Relaxed structures: LiC6

The amount of B in LiC6 was varied, by putting it in place of one C atom in cells of 42, 21 and 14 atoms. In each cell the atoms and the lattice relaxed.

LiC6 (P6/mmm), relaxed in PBE+D3(BJ) (CP2K):
{"group": "P6/mmm", "cell": {"a": 4.319, "c": 3.611}, "sites": [["C", "6k", 0, 0.3336, 0.5], ["Li", "1a", 0, 0, 0]]}

B substituting for C in LiC6 (P6/mmm), 2.78% B, relaxed in r2SCAN (VASP):
42
Lattice="0 0 -7.3725 6.4869 -3.7488 0 -6.4838 -3.7434 0" pbc="T T T"
Li -2.136 -3.788 -7.372
Li 0.007 -0.013 -7.35
B -0.73 -6.222 -5.529
C 0.757 -6.234 -5.529
C -2.898 -4.967 -5.529
C 1.448 -4.985 -5.529
C 2.876 -4.981 -5.529
C -1.473 -4.936 -5.529
C 5.02 -3.772 -5.529
C -5.037 -3.731 -5.529
C -3.612 -3.732 -5.529
C -0.733 -3.717 -5.529
C 0.714 -3.734 -5.529
C 3.593 -3.746 -5.529
C -2.889 -2.482 -5.529
C -1.446 -2.481 -5.529
C 1.436 -2.486 -5.529
C 2.877 -2.485 -5.529
C -0.734 -1.247 -5.529
C 0.714 -1.237 -5.529
Li -2.136 -3.788 -3.687
Li 2.164 -3.748 -3.681
Li 0.007 -0.013 -3.709
C -0.713 -6.252 -1.843
C 0.728 -6.251 -1.843
C -2.876 -5.002 -1.843
C -1.434 -5.003 -1.843
C 1.447 -5.004 -1.843
C 2.89 -5.005 -1.843
C -5.038 -3.751 -1.843
C -3.598 -3.752 -1.843
C -0.714 -3.754 -1.843
C 0.726 -3.755 -1.843
C 3.611 -3.755 -1.843
C 5.05 -3.756 -1.843
C -2.877 -2.503 -1.843
C -1.436 -2.504 -1.843
C 1.446 -2.505 -1.843
C 2.889 -2.506 -1.843
C -0.716 -1.256 -1.843
C 0.726 -1.257 -1.843
Li 2.164 -3.748 -0.005

B substituting for C in LiC6 (P6/mmm), 2.78% B, relaxed in PBEsol (Quantum ESPRESSO):
42
Lattice="0 0 -7.3238 6.4869 -3.7489 0 -6.4837 -3.7434 0" pbc="T T T"
Li 0 -7.488 -7.296
Li -2.132 -3.793 -7.323
B -0.729 -6.225 -5.493
C 0.761 -6.236 -5.493
C -2.897 -4.971 -5.493
C 1.449 -4.987 -5.493
C 2.878 -4.985 -5.493
C -1.472 -4.937 -5.493
C 5.021 -3.777 -5.493
C -5.035 -3.735 -5.493
C -3.611 -3.734 -5.493
C -0.73 -3.72 -5.493
C 0.715 -3.737 -5.493
C 3.594 -3.748 -5.493
C -2.888 -2.485 -5.493
C -1.445 -2.483 -5.493
C 1.437 -2.489 -5.493
C 2.879 -2.488 -5.493
C -0.732 -1.251 -5.493
C 0.716 -1.24 -5.493
Li 0 -7.488 -3.69
Li -2.132 -3.793 -3.663
Li 2.164 -3.747 -3.659
C -0.714 -6.25 -1.831
C 0.727 -6.25 -1.831
C -2.877 -5.001 -1.831
C -1.435 -5.002 -1.831
C 1.446 -5.003 -1.831
C 2.889 -5.004 -1.831
C -3.599 -3.75 -1.831
C -0.714 -3.752 -1.831
C 0.725 -3.753 -1.831
C 3.61 -3.754 -1.831
C 5.049 -3.755 -1.831
C -5.038 -3.75 -1.831
C -2.878 -2.501 -1.831
C -1.436 -2.502 -1.831
C 1.445 -2.503 -1.831
C 2.888 -2.504 -1.831
C -0.717 -1.255 -1.831
C 0.725 -1.256 -1.831
Li 2.164 -3.747 -0.002

B substituting for C in LiC6 (P6/mmm), 2.78% B, relaxed in PBE+D3(BJ) (CP2K):
42
Lattice="0 0 -7.2752 6.5001 -3.7564 0 -6.4969 -3.751 0" pbc="T T T"
Li -0.004 -7.495 -7.246
B -0.73 -6.238 -5.456
C 0.759 -6.25 -5.456
C -2.902 -4.982 -5.456
C -1.473 -4.951 -5.456
C 1.452 -4.998 -5.456
C 2.884 -4.996 -5.456
C 3.602 -3.756 -5.456
C 5.033 -3.782 -5.456
C -5.045 -3.743 -5.456
C -3.618 -3.742 -5.456
C -0.732 -3.728 -5.456
C 0.717 -3.745 -5.456
C -2.893 -2.49 -5.456
C -1.447 -2.489 -5.456
C 1.44 -2.494 -5.456
C 2.885 -2.493 -5.456
C -0.733 -1.253 -5.456
C 0.717 -1.243 -5.456
Li -0.004 -7.495 -3.667
Li -2.136 -3.803 -3.638
Li 2.168 -3.755 -3.636
C -0.715 -6.263 -1.819
C 0.729 -6.263 -1.819
C -2.883 -5.011 -1.819
C -1.437 -5.012 -1.819
C 1.449 -5.013 -1.819
C 2.895 -5.015 -1.819
C -5.048 -3.758 -1.819
C -3.606 -3.758 -1.819
C -0.716 -3.76 -1.819
C 0.726 -3.761 -1.819
C 3.617 -3.762 -1.819
C 5.059 -3.763 -1.819
C -2.884 -2.506 -1.819
C -1.439 -2.507 -1.819
C 1.448 -2.508 -1.819
C 2.894 -2.509 -1.819
C -0.718 -1.258 -1.819
C 0.726 -1.258 -1.819
Li -2.136 -3.803 0.001
Li 2.168 -3.755 -0.001

B substituting for C in LiC6 (P6/mmm), 5.56% B, relaxed in r2SCAN (VASP):
21
Lattice="4.3401 -0.0058 3.6945 -2.1708 3.76 3.6894 -2.165 -3.7615 3.6945" pbc="T T T"
C -0.73 -1.263 1.849
C 1.458 0.001 1.849
B -0.731 1.266 1.84
Li 0.003 -0.006 3.671
Li -2.145 3.716 3.713
C -1.402 -2.509 5.538
C 1.448 -2.508 5.539
C -0.71 -1.255 5.538
C 0.723 -1.252 5.537
C -2.899 0.019 5.539
C -1.447 0.001 5.542
C 1.442 -0.012 5.538
C 2.874 -0.04 5.538
C -0.723 1.253 5.544
C 0.723 1.254 5.542
C -1.448 2.507 5.544
C 1.433 2.52 5.539
Li 0.026 -0.046 7.378
C 0.699 -1.21 9.231
C -1.448 -0.002 9.232
C 0.726 1.253 9.232

B substituting for C in LiC6 (P6/mmm), 5.56% B, relaxed in PBEsol (Quantum ESPRESSO):
21
Lattice="4.339 -0.0043 3.672 -2.1715 3.7612 3.6701 -2.1657 -3.7598 3.672" pbc="T T T"
C -0.729 -1.264 1.837
C 1.459 -0.001 1.837
B -0.73 1.265 1.827
Li -0.01 0.016 3.64
Li -2.151 3.726 3.698
C -1.401 -2.508 5.503
C 1.447 -2.506 5.506
C -0.711 -1.253 5.504
C 0.723 -1.252 5.503
C -2.898 0.02 5.51
C -1.448 0.001 5.51
C 1.441 -0.011 5.504
C 2.872 -0.041 5.503
C -0.724 1.254 5.512
C 0.723 1.254 5.51
C -1.448 2.508 5.512
C 1.432 2.52 5.51
Li 0.026 -0.045 7.347
C 0.697 -1.207 9.178
C -1.449 0.001 9.18
C 0.724 1.256 9.18

B substituting for C in LiC6 (P6/mmm), 5.56% B, relaxed in PBE+D3(BJ) (CP2K):
21
Lattice="4.3484 -0.0072 3.6521 -2.1736 3.7648 3.6442 -2.168 -3.7694 3.6521" pbc="T T T"
C -0.729 -1.268 1.827
C 1.463 -0.003 1.827
B -0.73 1.264 1.816
Li -0.009 0.016 3.619
Li -2.158 3.737 3.672
C -1.404 -2.518 5.472
C 1.453 -2.516 5.476
C -0.709 -1.262 5.471
C 0.727 -1.259 5.471
C -2.901 0.013 5.475
C -1.447 -0.004 5.477
C 1.447 -0.016 5.471
C 2.882 -0.043 5.472
C -0.722 1.251 5.478
C 0.728 1.251 5.477
C -1.447 2.507 5.476
C 1.439 2.519 5.475
Li 0.025 -0.043 7.303
C 0.705 -1.22 9.124
C -1.447 -0.008 9.124
C 0.73 1.249 9.124

B substituting for C in LiC6 (P6/mmm), 8.33% B, relaxed in r2SCAN (VASP):
14
Lattice="4.3532 -0.0044 0 -2.1804 3.7766 0 0 0 7.4707" pbc="T T T"
Li -2.163 3.746 0.062
C 1.438 0.026 1.868
B -0.744 1.288 1.868
C 0.756 1.277 1.868
C 1.432 2.54 1.868
C -1.495 2.589 1.868
C 0.689 3.755 1.868
Li -2.163 3.746 3.673
C -0.718 1.244 5.603
C 0.733 1.242 5.603
C -1.444 2.501 5.603
C 1.457 2.499 5.603
C -0.72 3.76 5.603
C 0.731 3.758 5.603

B substituting for C in LiC6 (P6/mmm), 8.33% B, relaxed in PBEsol (Quantum ESPRESSO):
14
Lattice="4.3532 -0.0044 0 -2.1804 3.7766 0 0 0 7.4411" pbc="T T T"
Li -2.17 3.759 0.066
C 1.441 0.019 1.86
B -0.74 1.283 1.86
C 0.761 1.271 1.86
C 1.435 2.534 1.86
C -1.492 2.584 1.86
C 0.691 3.748 1.86
Li -2.17 3.759 3.655
C -0.719 1.246 5.581
C 0.732 1.244 5.581
C -1.445 2.503 5.581
C 1.456 2.501 5.581
C -0.721 3.762 5.581
C 0.729 3.76 5.581

B substituting for C in LiC6 (P6/mmm), 8.33% B, relaxed in PBE+D3(BJ) (CP2K):
14
Lattice="4.3602 -0.0043 0 -2.1839 3.7826 0 0 0 7.3803" pbc="T T T"
Li -2.176 3.769 0.062
C 1.446 0.015 1.845
B -0.739 1.28 1.845
C 0.762 1.268 1.845
C 1.441 2.533 1.845
C -1.49 2.581 1.845
C 0.697 3.753 1.845
Li -2.176 3.769 3.628
C 0.732 1.249 5.535
C -0.723 1.251 5.535
C -1.449 2.51 5.535
C 1.456 2.508 5.535
C -0.724 3.771 5.535
C 0.729 3.769 5.535
